Computed properties of CsTlGeCl5Br (Imm2)

This crystal was derived from Rb2GeCl5Br (I4mm) by replacing 50% of the Rb by Tl in an ordered pattern, then replacing Rb by Cs.

r2SCAN: meta-GGA DFT (our DFT code), gave the structure
HSE06: hybrid DFT (VASP), at the r2SCAN geometry
PBEsol: plane-wave DFT (our DFT code), relaxed for itself

Computing times, on virtual CPUs of a shared AMD EPYC server
Method | k-points | One run
r2SCAN (our DFT code) | 5×5×5 | 1.7 min on 1 CPU
PBEsol (our DFT code) | 5×5×5 | 53 s on 1 CPU
MVS (VASP) | 5×5×5 | not given
rSCAN (GPAW) | 5×5×5 | not given
HSE06 (VASP) | 3×3×3 | not given
DD-RSH-CAM (our DFT code) | 3×3×3 | 2.3 min on 1 CPU
HSE06+BSE (VASP) | 5×5×5 | not given
One run is the wall time to compute the 9-atom cell from scratch, at fixed geometry with those k-points, plus any analysis of its bands, orbitals and charges, which differs between methods. One run of DD-RSH-CAM (our DFT code) leaves out the run for its permittivity. The time of a method with +BSE in its name includes its semilocal bands and screening, but not the run whose gap it borrows.

Spin-orbit coupling is left out of the properties listed below, though the crystal holds Tl. The formation energy's elemental references include the Br2 molecule.

The crystal is orthorhombic (Imm2). Its primitive cell in POSCAR format:
CsTlGeCl5Br
1.0
-3.57 3.6506 5.0637
3.57 -3.6506 5.0637
3.57 3.6506 -5.0637
Cl Ge Br Tl Cs
5 1 1 1 1
Direct
0.9785 0.9785 0
0.9743 0.5205 0.995
0.9743 0.9793 0.4538
0.5255 0.9793 0.005
0.5255 0.5205 0.5462
0.751 0.751 0
0.5046 0.5046 0
0.5018 0.0018 0.5
0.003 0.503 0.5

Band gap (eV): r2SCAN gives 2.07, HSE06 gives 2.91, PBEsol gives 1.57
Formation energy (eV/atom): r2SCAN gives −1.345, PBEsol gives −1.201
Volume per atom (Å³): r2SCAN gives 29.33, PBEsol gives 28.23
Harmonic-mean electron mass (m_e): r2SCAN gives 0.545, PBEsol gives 0.482

In r2SCAN the gap is direct; the valence edge is mainly Br p and Cl p; the conduction edge is mainly Cl p and Ge s. The hybrid DD-RSH-CAM in our DFT code disagrees on the band gap, giving 4.33 eV. Excitons were added by the Bethe-Salpeter equation (HSE06+BSE, in VASP), on r2SCAN bands moved rigidly to the gap of HSE06. In tests, such excitons' binding energies lay 10 to 90% above those of published calculations. The ions are held still. In a polar crystal their screening weakens the real binding, at times severalfold if it is well under 1 eV. In HSE06+BSE, the lowest direct exciton's binding energy is 1.02 eV. The binding energy counts from the smallest direct gap, and that exciton is dark or weak.

At 0 K, r2SCAN finds a vibration that is very soft or unstable, though local-orbital rev-vdW-DF2 in the program CP2K finds no imaginary vibration at the zone centre.